Relaxed structures from a DFT study of As on Ge's site in Ge (Fd-3m)

They can include metastable forms, forms that only their symmetry keeps from distorting, and reference structures, such as a clean host or a free molecule. Many lattices were held, and may come from another functional.

A supercell with the defect (1 As and 63 Ge atoms, charge +1), relaxed in r2SCAN:
64
Lattice="0 0 11.3609 0 -11.3609 0 11.3609 0 0" pbc="T T T"
As 0.709 -10.653 0.708
Ge 6.391 -10.652 0.71
Ge 3.558 -7.804 0.73
Ge 9.224 -7.804 0.689
Ge 0.71 -4.971 0.709
Ge 6.391 -4.971 0.71
Ge 3.558 -2.138 0.689
Ge 9.224 -2.138 0.73
Ge 4.981 -9.229 2.132
Ge 2.131 -6.38 2.132
Ge 7.811 -6.391 2.136
Ge 10.649 -3.56 2.132
Ge 4.969 -3.549 2.137
Ge 7.8 -0.711 2.132
Ge 10.624 -9.203 2.157
Ge 2.157 -0.736 2.157
Ge 9.224 -10.672 3.556
Ge 3.558 -10.631 3.557
Ge 0.731 -7.805 3.557
Ge 6.392 -7.808 3.553
Ge 3.554 -4.97 3.553
Ge 9.228 -4.972 3.553
Ge 0.69 -2.137 3.556
Ge 6.39 -2.134 3.553
Ge 2.132 -9.229 4.982
Ge 7.811 -9.225 4.97
Ge 4.972 -6.388 4.973
Ge 10.645 -6.391 4.97
Ge 7.808 -3.552 4.973
Ge 2.135 -3.549 4.97
Ge 4.969 -0.715 4.97
Ge 10.649 -0.711 4.981
Ge 0.71 -10.651 6.39
Ge 6.391 -10.651 6.39
Ge 3.554 -7.808 6.391
Ge 9.228 -7.808 6.389
Ge 0.711 -4.971 6.39
Ge 6.391 -4.971 6.39
Ge 3.554 -2.134 6.389
Ge 9.228 -2.134 6.391
Ge 4.969 -9.225 7.812
Ge 10.649 -9.229 7.801
Ge 2.135 -6.391 7.812
Ge 7.808 -6.388 7.809
Ge 4.972 -3.552 7.809
Ge 10.645 -3.549 7.812
Ge 2.131 -0.711 7.801
Ge 7.81 -0.715 7.811
Ge 3.558 -10.672 9.224
Ge 9.223 -10.631 9.222
Ge 0.69 -7.805 9.223
Ge 6.39 -7.808 9.227
Ge 3.554 -4.972 9.227
Ge 9.228 -4.97 9.227
Ge 0.731 -2.139 9.223
Ge 6.392 -2.134 9.227
Ge 2.157 -9.203 10.625
Ge 7.8 -9.229 10.65
Ge 4.969 -6.391 10.646
Ge 10.649 -6.38 10.65
Ge 7.81 -3.549 10.646
Ge 4.981 -0.711 10.65
Ge 10.622 -0.738 10.622
Ge 2.132 -3.56 10.65

A supercell with the defect (1 As and 215 Ge atoms, charge +1), relaxed in r2SCAN:
216
Lattice="0 0 17.0413 0 -17.0413 0 17.0413 0 0" pbc="T T T"
As 0.708 -16.33 0.711
Ge 6.399 -16.332 0.709
Ge 12.062 -16.331 0.71
Ge 3.557 -13.485 0.731
Ge 9.231 -13.49 0.709
Ge 14.903 -13.483 0.69
Ge 6.389 -10.653 0.711
Ge 12.072 -10.652 0.708
Ge 0.71 -10.642 0.71
Ge 3.553 -7.811 0.709
Ge 9.231 -7.811 0.709
Ge 14.91 -7.811 0.709
Ge 0.711 -4.979 0.709
Ge 6.39 -4.97 0.707
Ge 12.073 -4.969 0.711
Ge 3.559 -2.139 0.686
Ge 9.232 -2.132 0.709
Ge 14.904 -2.138 0.73
Ge 4.984 -14.909 2.133
Ge 10.646 -14.909 2.133
Ge 2.13 -12.056 2.133
Ge 7.811 -12.068 2.131
Ge 13.489 -12.07 2.138
Ge 4.971 -9.228 2.131
Ge 10.65 -9.23 2.132
Ge 16.329 -9.226 2.133
Ge 2.131 -6.393 2.132
Ge 7.809 -6.388 2.132
Ge 13.489 -6.391 2.131
Ge 10.649 -3.551 2.131
Ge 16.329 -3.563 2.132
Ge 4.969 -3.549 2.137
Ge 7.813 -0.711 2.132
Ge 13.476 -0.71 2.132
Ge 16.302 -14.882 2.16
Ge 2.157 -0.737 2.155
Ge 6.392 -7.811 3.55
Ge 3.551 -4.974 3.549
Ge 9.231 -4.972 3.55
Ge 6.394 -2.131 3.549
Ge 14.903 -16.352 3.558
Ge 3.557 -16.311 3.556
Ge 9.231 -16.332 3.551
Ge 0.731 -13.483 3.559
Ge 6.397 -13.486 3.555
Ge 12.067 -13.491 3.55
Ge 3.556 -10.646 3.555
Ge 9.231 -10.65 3.55
Ge 14.911 -10.647 3.55
Ge 0.711 -7.811 3.551
Ge 12.07 -7.811 3.55
Ge 14.907 -4.976 3.554
Ge 0.689 -2.137 3.556
Ge 12.066 -2.135 3.554
Ge 2.13 -14.909 4.986
Ge 7.811 -14.91 4.973
Ge 13.489 -14.903 4.972
Ge 4.972 -12.068 4.973
Ge 10.648 -12.068 4.973
Ge 16.323 -12.069 4.972
Ge 2.129 -9.228 4.973
Ge 7.81 -9.229 4.972
Ge 13.488 -9.228 4.973
Ge 4.971 -6.39 4.972
Ge 10.649 -6.39 4.972
Ge 16.33 -6.391 4.973
Ge 7.811 -3.551 4.972
Ge 13.488 -3.551 4.973
Ge 2.135 -3.548 4.969
Ge 4.969 -0.715 4.969
Ge 10.648 -0.709 4.972
Ge 16.329 -0.71 4.985
Ge 0.71 -16.331 6.399
Ge 6.389 -16.33 6.388
Ge 12.072 -16.334 6.389
Ge 3.556 -13.487 6.396
Ge 9.231 -13.491 6.391
Ge 14.911 -13.491 6.394
Ge 0.713 -10.652 6.389
Ge 12.07 -10.65 6.391
Ge 6.393 -10.65 6.392
Ge 3.552 -7.811 6.391
Ge 9.231 -7.811 6.39
Ge 14.911 -7.811 6.391
Ge 0.709 -4.969 6.388
Ge 6.392 -4.972 6.39
Ge 12.07 -4.972 6.391
Ge 3.551 -2.131 6.392
Ge 9.231 -2.131 6.391
Ge 14.907 -2.136 6.395
Ge 4.971 -14.911 7.813
Ge 10.65 -14.909 7.811
Ge 16.329 -14.909 7.815
Ge 2.129 -12.069 7.813
Ge 7.81 -12.069 7.812
Ge 13.488 -12.068 7.813
Ge 4.97 -9.229 7.812
Ge 10.649 -9.229 7.812
Ge 16.329 -9.23 7.811
Ge 2.13 -6.389 7.81
Ge 7.81 -6.39 7.812
Ge 13.489 -6.39 7.812
Ge 4.971 -3.551 7.811
Ge 16.331 -3.551 7.813
Ge 10.649 -3.55 7.812
Ge 2.131 -0.711 7.814
Ge 7.809 -0.71 7.809
Ge 13.489 -0.709 7.813
Ge 3.553 -16.332 9.23
Ge 9.231 -16.332 9.23
Ge 14.91 -16.332 9.23
Ge 0.711 -13.49 9.231
Ge 6.392 -13.491 9.23
Ge 12.07 -13.491 9.23
Ge 3.552 -10.651 9.23
Ge 9.231 -10.651 9.23
Ge 14.911 -10.65 9.23
Ge 0.711 -7.811 9.23
Ge 6.392 -7.812 9.23
Ge 12.071 -7.811 9.23
Ge 3.552 -4.973 9.229
Ge 9.232 -4.972 9.23
Ge 14.912 -4.972 9.23
Ge 0.711 -2.132 9.23
Ge 6.393 -2.132 9.229
Ge 12.071 -2.131 9.23
Ge 2.131 -14.91 10.648
Ge 2.13 -3.552 10.649
Ge 4.972 -0.71 10.649
Ge 16.33 -0.711 10.648
Ge 7.809 -14.91 10.653
Ge 13.489 -14.91 10.65
Ge 4.971 -12.069 10.651
Ge 10.649 -12.069 10.651
Ge 16.331 -12.069 10.65
Ge 2.13 -9.232 10.653
Ge 7.81 -9.23 10.651
Ge 13.489 -9.229 10.651
Ge 4.971 -6.391 10.65
Ge 10.65 -6.39 10.651
Ge 16.33 -6.389 10.653
Ge 7.811 -3.551 10.65
Ge 13.489 -3.551 10.651
Ge 10.652 -0.71 10.652
Ge 0.711 -16.332 12.062
Ge 6.39 -16.335 12.072
Ge 12.073 -16.33 12.072
Ge 3.551 -13.492 12.067
Ge 9.231 -13.491 12.069
Ge 14.907 -13.487 12.065
Ge 0.709 -10.653 12.072
Ge 6.392 -10.651 12.069
Ge 12.07 -10.65 12.069
Ge 3.552 -7.813 12.068
Ge 9.232 -7.812 12.069
Ge 14.912 -7.811 12.069
Ge 0.714 -4.97 12.071
Ge 6.394 -4.974 12.068
Ge 12.071 -4.972 12.069
Ge 3.557 -2.137 12.063
Ge 9.233 -2.132 12.068
Ge 14.912 -2.131 12.067
Ge 4.969 -14.904 13.493
Ge 10.649 -14.911 13.491
Ge 16.329 -14.909 13.478
Ge 2.135 -12.072 13.493
Ge 7.811 -12.069 13.491
Ge 13.488 -12.068 13.49
Ge 4.971 -9.23 13.49
Ge 10.649 -9.229 13.491
Ge 16.331 -9.228 13.49
Ge 2.13 -6.393 13.489
Ge 7.811 -6.391 13.491
Ge 13.489 -6.391 13.49
Ge 4.973 -3.552 13.489
Ge 10.65 -3.551 13.49
Ge 16.325 -3.55 13.492
Ge 2.132 -0.712 13.476
Ge 7.813 -0.71 13.489
Ge 13.491 -0.716 13.492
Ge 3.559 -16.355 14.902
Ge 9.232 -16.332 14.909
Ge 14.904 -16.312 14.904
Ge 0.689 -13.485 14.905
Ge 6.394 -13.492 14.911
Ge 12.066 -13.487 14.906
Ge 9.231 -10.651 14.91
Ge 3.551 -10.649 14.911
Ge 14.907 -10.646 14.906
Ge 0.711 -7.811 14.909
Ge 6.393 -7.813 14.909
Ge 12.071 -7.811 14.91
Ge 3.558 -4.978 14.904
Ge 9.233 -4.973 14.909
Ge 14.912 -4.974 14.91
Ge 0.734 -2.14 14.901
Ge 6.398 -2.137 14.904
Ge 12.069 -2.131 14.91
Ge 2.157 -14.887 16.305
Ge 7.813 -14.91 16.331
Ge 13.476 -14.91 16.331
Ge 4.969 -12.072 16.327
Ge 10.648 -12.069 16.332
Ge 16.329 -12.056 16.332
Ge 2.131 -9.227 16.331
Ge 7.809 -9.232 16.332
Ge 13.489 -9.228 16.332
Ge 4.972 -6.393 16.331
Ge 10.652 -6.389 16.332
Ge 16.33 -6.393 16.331
Ge 2.132 -3.566 16.329
Ge 7.813 -3.552 16.331
Ge 13.491 -3.549 16.326
Ge 4.986 -0.712 16.329
Ge 10.647 -0.711 16.33
Ge 16.306 -0.738 16.303

A supercell with the defect (1 As and 63 Ge atoms, charge +1), relaxed in HSE06 with r2SCAN's correction to the forces for the k-mesh:
64
Lattice="0 0 11.3504 0 -11.3504 0 11.3504 0 0" pbc="T T T"
As 0.71 -10.643 0.708
Ge 6.386 -10.642 0.708
Ge 3.555 -7.798 0.73
Ge 9.217 -7.798 0.688
Ge 0.71 -4.967 0.708
Ge 6.385 -4.967 0.709
Ge 3.554 -2.135 0.689
Ge 9.216 -2.136 0.729
Ge 4.976 -9.22 2.131
Ge 2.129 -6.373 2.13
Ge 7.804 -6.385 2.134
Ge 10.639 -3.557 2.13
Ge 4.964 -3.545 2.134
Ge 7.792 -0.71 2.131
Ge 10.616 -9.197 2.154
Ge 2.153 -0.733 2.155
Ge 6.387 -7.801 3.549
Ge 3.551 -4.965 3.55
Ge 9.22 -4.968 3.549
Ge 6.385 -2.132 3.55
Ge 9.217 -10.662 3.552
Ge 3.555 -10.621 3.553
Ge 0.732 -7.798 3.552
Ge 0.689 -2.135 3.553
Ge 2.13 -9.219 4.977
Ge 7.804 -9.216 4.966
Ge 4.967 -6.382 4.969
Ge 10.636 -6.385 4.965
Ge 2.132 -3.545 4.966
Ge 7.801 -3.548 4.968
Ge 4.964 -0.714 4.966
Ge 10.639 -0.71 4.977
Ge 0.71 -10.642 6.383
Ge 6.385 -10.642 6.384
Ge 3.552 -7.801 6.385
Ge 9.22 -7.801 6.383
Ge 0.71 -4.967 6.384
Ge 6.385 -4.966 6.384
Ge 3.551 -2.132 6.383
Ge 9.22 -2.132 6.385
Ge 4.964 -9.216 7.806
Ge 10.639 -9.22 7.794
Ge 2.133 -6.385 7.805
Ge 7.801 -6.382 7.802
Ge 4.967 -3.548 7.802
Ge 10.635 -3.546 7.805
Ge 2.128 -0.71 7.794
Ge 7.803 -0.714 7.805
Ge 3.554 -10.662 9.215
Ge 9.216 -10.622 9.214
Ge 0.689 -7.798 9.215
Ge 6.385 -7.801 9.218
Ge 3.551 -4.968 9.218
Ge 9.22 -4.966 9.218
Ge 0.73 -2.136 9.214
Ge 6.386 -2.133 9.218
Ge 2.152 -9.196 10.617
Ge 7.792 -9.22 10.64
Ge 4.964 -6.385 10.637
Ge 10.638 -6.374 10.64
Ge 2.129 -3.556 10.64
Ge 7.803 -3.546 10.637
Ge 4.975 -0.71 10.64
Ge 10.614 -0.735 10.616

A supercell with the defect (1 As and 63 Ge atoms, charge +1), relaxed in PBEsol with r2SCAN's correction to the forces for the k-mesh:
64
Lattice="0 0 11.4023 0 -11.4023 0 11.4023 0 0" pbc="T T T"
As 0.713 -10.691 0.711
Ge 6.415 -10.69 0.712
Ge 3.571 -7.833 0.733
Ge 9.26 -7.834 0.69
Ge 0.714 -4.988 0.712
Ge 6.415 -4.99 0.712
Ge 3.57 -2.145 0.69
Ge 9.258 -2.146 0.733
Ge 4.998 -9.262 2.14
Ge 2.138 -6.402 2.14
Ge 7.84 -6.414 2.144
Ge 4.986 -3.561 2.143
Ge 10.687 -3.573 2.141
Ge 7.828 -0.713 2.14
Ge 10.664 -9.238 2.164
Ge 2.163 -0.738 2.166
Ge 3.571 -10.669 3.57
Ge 9.259 -10.712 3.569
Ge 0.735 -7.833 3.569
Ge 6.416 -7.837 3.565
Ge 3.567 -4.988 3.565
Ge 9.262 -4.991 3.566
Ge 0.692 -2.145 3.569
Ge 6.414 -2.142 3.565
Ge 2.139 -9.262 5.001
Ge 7.839 -9.258 4.988
Ge 4.99 -6.411 4.991
Ge 10.684 -6.414 4.988
Ge 2.142 -3.561 4.988
Ge 7.836 -3.564 4.991
Ge 4.987 -0.717 4.988
Ge 10.688 -0.713 5.001
Ge 0.714 -10.69 6.414
Ge 6.415 -10.691 6.413
Ge 3.568 -7.837 6.414
Ge 9.262 -7.836 6.412
Ge 0.714 -4.99 6.413
Ge 6.415 -4.99 6.412
Ge 3.567 -2.142 6.412
Ge 9.262 -2.142 6.413
Ge 4.986 -9.259 7.842
Ge 10.686 -9.262 7.829
Ge 2.143 -6.415 7.841
Ge 7.836 -6.411 7.838
Ge 4.99 -3.565 7.838
Ge 10.683 -3.562 7.84
Ge 2.139 -0.714 7.829
Ge 7.84 -0.718 7.841
Ge 3.57 -10.712 9.257
Ge 9.258 -10.67 9.257
Ge 0.692 -7.833 9.257
Ge 6.414 -7.837 9.26
Ge 3.568 -4.991 9.26
Ge 9.261 -4.989 9.26
Ge 0.733 -2.146 9.256
Ge 6.416 -2.143 9.26
Ge 7.827 -9.262 10.689
Ge 2.163 -9.237 10.665
Ge 4.987 -6.414 10.685
Ge 10.687 -6.401 10.689
Ge 2.139 -3.573 10.688
Ge 7.839 -3.561 10.685
Ge 4.999 -0.714 10.689
Ge 10.662 -0.738 10.664
